Computed properties of TaNbPd (P4/mbm)

This crystal was built from Ta2Ni (I4/mcm) by replacing Ni by Pd, then making a 1 + 1 superlattice of Ta and Nb (001) planes.

Structure relaxed by r2SCAN in the program VASP. Also run on that structure: the hybrid HSE06 (VASP). Relaxed separately: PBEsol (VASP) and the machine-learned potential SevenNet-l3i5.

Computing times, on virtual CPUs of a shared AMD EPYC server
Method | k-points | One run
r2SCAN (VASP) | 6×5×5 | 3.4 min on 4 CPUs
PBEsol (VASP) | 6×5×5 | 4.1 min on 1 CPU
TM (VASP) | 6×5×5 | 4.6 min on 2 CPUs
SCAN (VASP) | 6×5×5 | 2.9 min on 6 CPUs
HSE06 (VASP) | 6×6×6 | 65 min on 16 CPUs
SevenNet-l3i5 | n/a | under 1 s on 1 CPU
One run is the wall time to compute the 12-atom cell from scratch, at fixed geometry with those k-points, plus any analysis of its bands, orbitals and charges, which differs between methods. HSE06 (VASP) takes its exact exchange from every second k-point along each axis.

Optical values are for the mean permittivity over polarisations, from direct transitions, broadened by 0.1 eV or more, and lack excitons, local fields and phonons. They have a k-mesh of their own (8×8×8), which can leave them a few per cent off. Free electrons have Gaussian fillings of 0.2 eV here, and an assumed damping of 0.1 eV. In tests on known metals, the reflectance of orange or red light was typically 5 points off, but up to 30 in coloured ones such as copper and gold. In tests on known crystals, the index and extinction at 193 nm were typically 0.1 off, and at times 0.6. HSE06 tends to make a metal's bands too wide and its moments too large, so a GGA is often nearer to measurement. The density of states is a broadened average over interpolated bands, and can be 20% or more from the value at the Fermi level itself.

data_TaNbPd
_symmetry_space_group_name_H-M 'P4/mbm'
_symmetry_Int_Tables_number 127
_cell_length_a 6.386
_cell_length_b 6.386
_cell_length_c 5.116
_cell_angle_alpha 90
_cell_angle_beta 90
_cell_angle_gamma 90
loop_
_atom_site_label
_atom_site_fract_x
_atom_site_fract_y
_atom_site_fract_z
Pd1 0 0 0.25
Nb1 0.3514 0.1486 0
Ta1 0.1555 0.3445 0.5

Property | Method and value
Formation energy (eV/atom) | r2SCAN gives −0.092, PBEsol gives −0.103, SevenNet-l3i5 gives −0.093
Volume per atom (Å³) | r2SCAN gives 17.38, PBEsol gives 17.00, SevenNet-l3i5 gives 17.89
Reflectance at 589 nm (%) | r2SCAN gives 61.9, PBEsol gives 62.1
Refractive index at 589 nm | r2SCAN gives 3.14, PBEsol gives 3.19
Extinction coefficient at 193 nm | r2SCAN gives 2.23, PBEsol gives 2.17
Density of states within 0.4 eV of E_F (states/eV per atom) | r2SCAN gives 0.87, HSE06 gives 0.69, PBEsol gives 0.93

It has no band gap in r2SCAN, and the states at the Fermi level are mainly Nb d and Ta d. It has none in HSE06 either.

At 0 K, SevenNet-l3i5 finds it unstable, with imaginary vibration at the zone centre (down to 40i cm⁻¹).